Relaxed structures: Ba2ZrSnO6

In Ba2ZrSnO6, one O atom in 24 (next to 1 Sn and 1 Zr) was replaced by N or Cl. All runs used one cell of 40 atoms, in which the atoms and the lattice relaxed.

N substituting for O (next to 1 Sn and 1 Zr) in Ba2ZrSnO6 (P4/mmm), 1 in 24, spin-polarized, relaxed in PBEsol:
{"group": "Fmm2", "cell": {"a": 8.334, "b": 16.605, "c": 16.614}, "sites": [["Ba", "16e", 0.2493, 0.1263, 0.1608], ["Ba", "16e", 0.2499, 0.1261, 0.4104], ["N", "4a", 0, 0, 0.1626], ["O", "4a", 0, 0, 0.4119], ["O", "4a", 0, 0, 0.6613], ["O", "4a", 0, 0, 0.9085], ["O", "8b", 0.25, 0.25, 0.0359], ["O", "8b", 0.25, 0.25, 0.2859], ["O", "8c", 0, 0.1247, 0.7849], ["O", "8c", 0, 0.1256, 0.2909], ["O", "8c", 0, 0.1257, 0.5364], ["O", "8c", 0, 0.1258, 0.032], ["O", "8c", 0, 0.2477, 0.1602], ["O", "8c", 0, 0.2496, 0.9114], ["O", "8d", 0.2489, 0, 0.0396], ["O", "8d", 0.2494, 0, 0.785], ["Sn", "4a", 0, 0, 0.2878], ["Sn", "4a", 0, 0, 0.785], ["Sn", "8c", 0, 0.2497, 0.0356], ["Zr", "4a", 0, 0, 0.0334], ["Zr", "4a", 0, 0, 0.5371], ["Zr", "8c", 0, 0.2498, 0.2862]]}

Cl substituting for O (next to 1 Sn and 1 Zr) in Ba2ZrSnO6 (P4/mmm), 1 in 24, spin-polarized, relaxed in PBEsol:
{"group": "Fmm2", "cell": {"a": 8.347, "b": 16.65, "c": 17.179}, "sites": [["Ba", "16e", 0.2392, 0.1309, 0.3395], ["Ba", "16e", 0.2484, 0.1285, 0.5893], ["Cl", "4a", 0, 0, 0.8391], ["O", "4a", 0, 0, 0.0971], ["O", "4a", 0, 0, 0.3397], ["O", "4a", 0, 0, 0.5796], ["O", "8b", 0.25, 0.25, 0.215], ["O", "8b", 0.25, 0.25, 0.4628], ["O", "8c", 0, 0.1232, 0.9718], ["O", "8c", 0, 0.1251, 0.7052], ["O", "8c", 0, 0.1256, 0.4592], ["O", "8c", 0, 0.1266, 0.219], ["O", "8c", 0, 0.2437, 0.8375], ["O", "8c", 0, 0.2489, 0.0902], ["O", "8d", 0.248, 0, 0.9671], ["O", "8d", 0.2495, 0, 0.7101], ["Sn", "4a", 0, 0, 0.2179], ["Sn", "4a", 0, 0, 0.6955], ["Sn", "8c", 0, 0.2481, 0.9646], ["Zr", "4a", 0, 0, 0.4603], ["Zr", "4a", 0, 0, 0.9836], ["Zr", "8c", 0, 0.2486, 0.7134]]}
